Relaxed structures from a DFT study of Hf on Al's site in Al2O3 (R-3c)

They can include metastable forms, forms that only their symmetry keeps from distorting, and reference structures, such as a clean host or a free molecule. Many lattices were held, and may come from another functional.

A supercell with the defect (31 Al, 1 Hf and 48 O atoms, charge +1), relaxed in r2SCAN:
80
Lattice="-4.7539 -8.2341 0 -9.5079 0 0 -4.7539 -2.7447 -8.6536" pbc="T T T"
Al -9.523 -8.172 -8.452
Al -7.177 -4.161 -8.452
Al -11.823 -4.135 -8.452
Al -14.262 -8.234 -8.412
O -13.372 -9.595 -7.562
O -8.517 -9.464 -7.603
O -11.153 -8.365 -7.562
O -15.886 -8.323 -7.561
O -13.528 -6.782 -7.562
O -8.775 -6.732 -7.581
O -10.952 -5.503 -7.581
O -6.194 -5.476 -7.562
O -13.443 -4.361 -7.603
O -8.796 -4.231 -7.58
O -11.176 -2.624 -7.562
O -6.563 -2.642 -7.603
Hf -4.754 -2.747 -6.842
Al -11.87 -6.861 -6.73
Al -7.139 -6.85 -6.73
Al -9.514 -2.758 -6.73
Al -16.563 -9.553 -6.225
Al -11.969 -9.567 -6.226
Al -14.254 -5.583 -6.225
Al -9.508 -5.489 -6.248
O -14.963 -9.717 -5.39
O -10.296 -9.7 -5.364
O -12.628 -8.102 -5.391
O -7.864 -8.12 -5.403
O -15.194 -6.887 -5.39
O -10.429 -6.863 -5.41
O -12.607 -5.6 -5.403
O -7.857 -5.603 -5.411
O -5.469 -4.069 -5.365
O -10.237 -4.005 -5.411
O -8.052 -2.751 -5.403
O -12.76 -2.702 -5.364
Al -9.513 -8.217 -4.553
Al -11.867 -4.122 -4.553
Al -7.144 -4.131 -4.553
Al -14.262 -8.235 -4.538
Al -11.885 -6.856 -4.078
Al -7.135 -6.865 -4.078
Al -9.503 -2.747 -4.078
Al -4.754 -2.744 -4.026
O -10.972 -8.226 -3.23
O -6.209 -8.235 -3.234
O -13.535 -6.973 -3.234
O -8.784 -6.97 -3.246
O -11.153 -5.374 -3.247
O -6.406 -5.388 -3.23
O -8.587 -4.122 -3.247
O -3.826 -4.114 -3.245
O -11.145 -2.852 -3.23
O -6.403 -2.864 -3.244
O -8.78 -1.258 -3.234
O -4.032 -1.255 -3.245
Al -9.508 -5.49 -2.407
Al -4.748 -5.491 -2.414
Al -7.136 -1.377 -2.414
Al -2.378 -1.366 -2.414
Al -14.262 -8.234 -1.92
Al -9.513 -8.229 -1.929
Al -11.878 -4.115 -1.929
Al -7.132 -4.124 -1.929
O -7.87 -8.353 -1.102
O -10.23 -6.749 -1.083
O -12.804 -5.477 -1.102
O -8.057 -5.486 -1.083
O -10.236 -4.236 -1.083
O -5.482 -4.226 -1.089
O -7.849 -2.642 -1.103
O -3.109 -2.637 -1.089
O -5.67 -1.375 -1.089
O -12.622 -8.342 -1.05
O -5.483 -6.763 -1.05
O -10.418 -1.367 -1.049
Al -7.17 -6.857 -0.261
Al -11.862 -6.831 -0.261
Al -9.492 -2.781 -0.261
Al -4.754 -2.745 -0.242

A supercell with the defect (63 Al, 1 Hf and 96 O atoms, charge +1), relaxed in r2SCAN:
160
Lattice="9.5079 -5.4894 -4.3268 0 10.9788 -4.3268 9.5079 5.4894 4.3268" pbc="T T T"
Hf 9.508 5.489 -6.84
Al 9.515 2.652 -6.231
Al 7.047 6.902 -6.231
Al 11.961 6.914 -6.231
O 8.576 1.349 -5.4
O 6.404 2.632 -5.409
O 11.161 2.635 -5.408
O 8.792 4.168 -5.364
O 6.209 5.484 -5.408
O 11.01 5.53 -5.364
O 8.721 6.77 -5.364
O 13.56 6.753 -5.4
O 11.152 8.348 -5.408
O 6.387 8.367 -5.4
Al 9.515 0.007 -4.558
Al 4.757 8.224 -4.558
Al 14.252 8.237 -4.558
Al 7.115 4.103 -4.545
Al 11.905 4.111 -4.545
Al 9.503 8.255 -4.545
Al 9.49 -2.679 -4.13
Al 7.125 1.366 -4.079
Al 11.888 1.372 -4.087
Al 4.752 5.487 -4.087
Al 14.27 5.488 -4.079
Al 2.443 9.588 -4.13
Al 7.128 9.615 -4.079
Al 11.883 9.609 -4.087
Al 16.59 9.558 -4.13
Al 9.508 5.489 -4.017
O 10.5 -3.974 -3.279
O 10.236 -1.243 -3.251
O 3.313 8.225 -3.251
O 0.816 9.362 -3.279
O 14.974 9.487 -3.251
O 17.208 11.08 -3.279
O 7.859 -2.872 -3.236
O 5.483 -1.258 -3.246
O 8.052 -0.003 -3.243
O 12.807 0.004 -3.249
O 5.479 1.262 -3.246
O 10.235 1.269 -3.248
O 7.853 2.848 -3.235
O 12.613 2.856 -3.245
O 5.675 4.117 -3.245
O 10.434 4.117 -3.237
O 15.183 4.114 -3.246
O 3.108 5.375 -3.249
O 7.856 5.373 -3.237
O 12.622 5.377 -3.235
O 17.363 5.378 -3.246
O 5.489 6.969 -3.248
O 10.233 6.978 -3.237
O 14.992 6.975 -3.243
O 8.048 8.243 -3.235
O 12.799 8.23 -3.248
O 17.573 8.243 -3.236
O 5.479 9.496 -3.243
O 10.236 9.495 -3.245
O 3.09 11.098 -3.236
O 7.861 11.092 -3.246
O 12.609 11.089 -3.249
O 5.677 12.348 -3.246
Al 7.131 -1.362 -2.401
Al 11.885 -1.357 -2.408
Al 4.754 2.747 -2.407
Al 9.506 2.742 -2.397
Al 14.26 2.743 -2.407
Al 2.39 6.854 -2.408
Al 7.129 6.864 -2.397
Al 11.888 6.862 -2.397
Al 16.629 6.857 -2.401
Al 4.763 10.973 -2.401
Al 9.51 10.978 -2.407
Al 14.248 10.971 -2.408
Al 4.761 0.002 -1.93
Al 9.506 0.005 -1.919
Al 14.252 0.001 -1.934
Al 2.382 4.124 -1.934
Al 7.13 4.115 -1.911
Al 11.887 4.118 -1.911
Al 16.634 4.122 -1.93
Al 4.759 8.233 -1.919
Al 9.506 8.236 -1.911
Al 14.259 8.23 -1.919
Al 7.129 12.344 -1.93
Al 11.888 12.343 -1.934
O 3.841 -1.373 -1.086
O 8.585 -1.373 -1.082
O 13.337 -1.373 -1.083
O 1.64 -0.104 -1.054
O 6.404 -0.107 -1.082
O 11.155 -0.11 -1.086
O 15.898 -0.117 -1.103
O 4.036 1.485 -1.086
O 8.78 1.484 -1.08
O 13.531 1.485 -1.087
O 18.285 1.472 -1.054
O 6.213 2.745 -1.078
O 10.962 2.746 -1.08
O 1.457 2.758 -1.103
O 15.711 2.753 -1.086
O 4.028 4.007 -1.087
O 8.78 4.007 -1.079
O 13.532 4.008 -1.078
O 18.284 4.013 -1.086
O 1.65 5.604 -1.083
O 6.405 5.601 -1.08
O 11.155 5.601 -1.079
O 15.906 5.6 -1.082
O 3.835 6.863 -1.086
O 8.587 6.861 -1.079
O 13.34 6.862 -1.08
O 6.403 8.122 -1.08
O 11.156 8.121 -1.08
O 4.027 9.72 -1.082
O 8.778 9.715 -1.078
O 13.534 9.716 -1.086
O 6.213 10.976 -1.082
O 10.964 10.976 -1.087
O 8.775 12.23 -1.086
O 13.536 12.237 -1.083
O 6.398 13.828 -1.086
O 11.168 13.827 -1.103
O 8.598 15.1 -1.054
Al 2.407 1.407 -0.265
Al 16.594 1.381 -0.265
Al 9.522 13.68 -0.265
Al 7.134 1.372 -0.242
Al 11.883 1.372 -0.246
Al 4.755 5.491 -0.246
Al 9.508 5.489 -0.242
Al 14.261 5.492 -0.242
Al 7.129 9.604 -0.242
Al 11.886 9.604 -0.246
Al 9.509 2.743 0.242
Al 4.775 2.753 0.236
Al 14.244 2.759 0.236
Al 7.129 6.862 0.242
Al 11.886 6.863 0.242
Al 9.504 10.956 0.236
O 10.427 1.37 1.078
O 15.149 1.394 1.087
O 7.861 2.637 1.087
O 12.607 2.634 1.074
O 3.141 2.652 1.087
O 5.485 4.233 1.074
O 10.232 4.23 1.087
O 8.055 5.492 1.087
O 12.801 5.489 1.087
O 10.236 6.747 1.087
O 5.48 6.753 1.078
O 7.861 8.342 1.087
O 12.616 8.345 1.078
O 10.431 9.601 1.074
O 10.234 12.422 1.087
Al 7.127 4.123 1.906
Al 11.882 4.111 1.906
Al 9.515 8.235 1.906
Al 9.508 5.489 2.392

A supercell with the defect (31 Al, 1 Hf and 48 O atoms, charge +1), relaxed in HSE06:
80
Lattice="-4.7509 -8.2288 0 -9.5018 0 0 -4.7509 -2.7429 -8.6486" pbc="T T T"
Al -14.254 -8.229 -8.408
Al -9.517 -8.167 -8.449
Al -7.173 -4.158 -8.449
Al -11.816 -4.133 -8.449
O -13.364 -9.589 -7.559
O -8.514 -9.46 -7.601
O -11.147 -8.359 -7.559
O -15.876 -8.318 -7.559
O -13.52 -6.777 -7.559
O -8.77 -6.727 -7.579
O -10.945 -5.499 -7.579
O -6.19 -5.473 -7.559
O -13.436 -4.356 -7.601
O -8.792 -4.229 -7.578
O -11.169 -2.622 -7.56
O -6.556 -2.64 -7.601
Hf -4.751 -2.745 -6.835
Al -11.863 -6.856 -6.73
Al -7.136 -6.845 -6.73
Al -9.508 -2.757 -6.729
Al -11.964 -9.56 -6.223
Al -16.551 -9.546 -6.223
Al -14.245 -5.581 -6.223
Al -9.502 -5.486 -6.246
O -14.953 -9.711 -5.389
O -10.289 -9.695 -5.363
O -12.621 -8.096 -5.389
O -7.86 -8.115 -5.402
O -15.185 -6.883 -5.389
O -10.424 -6.858 -5.41
O -12.599 -5.596 -5.402
O -7.853 -5.599 -5.41
O -5.465 -4.065 -5.364
O -10.231 -4.002 -5.41
O -12.753 -2.7 -5.364
O -8.047 -2.75 -5.402
Al -9.508 -8.212 -4.553
Al -11.86 -4.119 -4.553
Al -7.139 -4.128 -4.553
Al -14.253 -8.229 -4.538
Al -11.878 -6.852 -4.077
Al -7.131 -6.861 -4.077
Al -9.497 -2.745 -4.077
Al -4.751 -2.742 -4.021
O -10.965 -8.22 -3.231
O -6.205 -8.229 -3.234
O -13.526 -6.969 -3.234
O -8.779 -6.966 -3.247
O -11.147 -5.37 -3.247
O -6.403 -5.384 -3.231
O -8.581 -4.119 -3.248
O -3.824 -4.112 -3.245
O -11.138 -2.85 -3.23
O -6.4 -2.862 -3.244
O -8.775 -1.257 -3.235
O -4.03 -1.254 -3.245
Al -9.502 -5.486 -2.409
Al -4.745 -5.488 -2.415
Al -7.132 -1.376 -2.416
Al -2.377 -1.365 -2.415
Al -14.253 -8.229 -1.92
Al -9.508 -8.224 -1.929
Al -11.871 -4.112 -1.929
Al -7.128 -4.122 -1.929
O -12.614 -8.336 -1.052
O -7.866 -8.347 -1.103
O -5.48 -6.758 -1.052
O -10.225 -6.744 -1.084
O -12.797 -5.473 -1.104
O -8.052 -5.483 -1.084
O -10.23 -4.234 -1.084
O -5.479 -4.223 -1.091
O -7.844 -2.641 -1.104
O -3.107 -2.635 -1.09
O -10.412 -1.366 -1.051
O -5.667 -1.374 -1.09
Al -7.165 -6.853 -0.264
Al -11.855 -6.827 -0.264
Al -9.486 -2.779 -0.264
Al -4.751 -2.743 -0.245

A supercell with the defect (31 Al, 1 Hf and 48 O atoms, charge +1), relaxed in PBEsol:
80
Lattice="-4.7727 -8.2666 0 -9.5455 0 0 -4.7727 -2.7555 -8.6721" pbc="T T T"
Al -9.562 -8.205 -8.469
Al -11.87 -4.15 -8.469
Al -7.205 -4.178 -8.469
Al -14.319 -8.267 -8.429
O -13.422 -9.633 -7.581
O -8.552 -9.503 -7.617
O -15.951 -8.358 -7.58
O -11.199 -8.399 -7.58
O -13.584 -6.806 -7.58
O -8.811 -6.757 -7.599
O -10.994 -5.524 -7.6
O -6.216 -5.498 -7.58
O -13.497 -4.377 -7.616
O -8.832 -4.249 -7.598
O -6.588 -2.651 -7.617
O -11.222 -2.632 -7.58
Hf -4.773 -2.758 -6.861
Al -11.918 -6.887 -6.75
Al -7.168 -6.878 -6.75
Al -9.551 -2.768 -6.75
Al -9.546 -5.511 -6.261
Al -16.631 -9.592 -6.238
Al -12.014 -9.606 -6.238
Al -14.311 -5.603 -6.237
O -15.021 -9.758 -5.404
O -10.334 -9.743 -5.379
O -7.896 -8.151 -5.417
O -12.678 -8.132 -5.405
O -15.257 -6.914 -5.404
O -10.473 -6.89 -5.424
O -12.656 -5.624 -5.416
O -7.887 -5.627 -5.425
O -5.489 -4.08 -5.38
O -10.278 -4.019 -5.425
O -8.086 -2.762 -5.416
O -12.816 -2.713 -5.379
Al -14.319 -8.267 -4.553
Al -9.551 -8.25 -4.568
Al -11.916 -4.137 -4.568
Al -7.172 -4.147 -4.568
Al -11.933 -6.883 -4.086
Al -7.164 -6.892 -4.086
Al -9.541 -2.758 -4.086
Al -4.773 -2.755 -4.037
O -8.82 -6.999 -3.255
O -11.199 -5.393 -3.256
O -8.619 -4.138 -3.256
O -3.84 -4.131 -3.255
O -6.431 -2.876 -3.254
O -4.048 -1.257 -3.255
O -11.014 -8.258 -3.24
O -6.232 -8.267 -3.243
O -13.589 -7.002 -3.243
O -6.433 -5.407 -3.24
O -11.19 -2.865 -3.239
O -8.817 -1.261 -3.243
Al -9.546 -5.511 -2.418
Al -4.768 -5.513 -2.424
Al -7.164 -1.382 -2.425
Al -2.387 -1.372 -2.424
Al -14.318 -8.267 -1.922
Al -9.551 -8.262 -1.932
Al -11.926 -4.132 -1.932
Al -7.161 -4.14 -1.932
O -12.671 -8.376 -1.053
O -7.899 -8.388 -1.105
O -10.269 -6.774 -1.088
O -5.504 -6.788 -1.054
O -12.859 -5.5 -1.105
O -8.091 -5.506 -1.087
O -10.277 -4.256 -1.087
O -5.504 -4.244 -1.095
O -7.88 -2.649 -1.106
O -3.121 -2.647 -1.095
O -10.461 -1.372 -1.052
O -5.694 -1.38 -1.094
Al -11.909 -6.858 -0.266
Al -7.198 -6.884 -0.266
Al -9.531 -2.792 -0.266
Al -4.773 -2.756 -0.248
